Computed properties of MnSbO3 (R3m)

The starting structure is that of BiFeO3 (R3m), with Bi replaced by Sb and Fe replaced by Mn.

How was it computed?
The geometry is from PBEsol (VASP, 520 eV cutoff) under symmetry constraints. Values from the machine-learned potential MACE-MPA-0 follow a separate relaxation.

Computing times, on virtual CPUs of a shared server
Method | k-points | One run
PBEsol (VASP) | 9×9×9 | 4.3 min on 1 CPU
revTPSS (VASP) | 9×9×9 | 12 min on 1 CPU
MACE-MPA-0 | n/a | under 1 s on 1 CPU
One run is the wall time to compute the 5-atom cell from scratch, at fixed geometry with those k-points, plus any analysis of its bands, orbitals and charges, which differs between methods.

A machine-learned potential finds that this structure, once disturbed, distorts and gains at least 7 meV per atom. The density of states is a broadened average over interpolated bands, and can be 20% or more from the value at the Fermi level itself. PBEsol often misses the gap of magnetic compounds like this one. The formation energy's elemental references include antiferromagnetic fcc Mn. Bulk MnSbO3 was computed with parallel spins. At its relaxed geometry under PBEsol, the lower of two antiparallel starts ends about 55 meV per magnetic atom higher, and no other order was tried.

Where are the atoms?
The crystal is trigonal (R3m). Its primitive cell in POSCAR format:
MnSbO3
1.0
2.7724 -1.6006 2.3474
0 3.2013 2.3474
-2.7724 -1.6006 2.3474
O Mn Sb
3 1 1
Direct
0.9025 0.9025 0.4335
0.9025 0.4335 0.9025
0.4335 0.9025 0.9025
0.9459 0.9459 0.9459
0.5428 0.5428 0.5428

What does the calculation predict?
Property | PBEsol | MACE-MPA-0
Formation energy (eV/atom) | −1.479 | n/a
Spin moment per atom (μB) | 0.80 | n/a
Volume per atom (Å³) | 12.50 | 13.27
Bulk modulus (GPa) | n/a | 81
Density of states at E_F (states/eV per atom) | 0.14 | n/a

It has no band gap in PBEsol, and the states at the Fermi level are mainly Mn d and O p.

What is known of its stability?
At 0 K, MACE-MPA-0 finds it unstable, with imaginary vibration in a supercell of 40 atoms (down to 221i cm⁻¹).